Relaxed structures: Ru2PdNiSi2

In Ru2PdNiSi2, every Ni atom was replaced by Ir or Pt. Each began in the structure of Ru2PdNiSi2, and the atoms and the lattice relaxed within its symmetry.

Ru2PdIrSi2 (P-6m2), held on the lattice of Ru2PdNiSi2, relaxed in PBE:
{"group": "P-6m2", "cell": {"a": 4.054, "c": 5.498}, "sites": [["Ir", "1a", 0, 0, 0], ["Pd", "1d", "1/3", "2/3", 0.5], ["Ru", "2i", "2/3", "1/3", 0.2465], ["Si", "1b", 0, 0, 0.5], ["Si", "1c", "1/3", "2/3", 0]]}
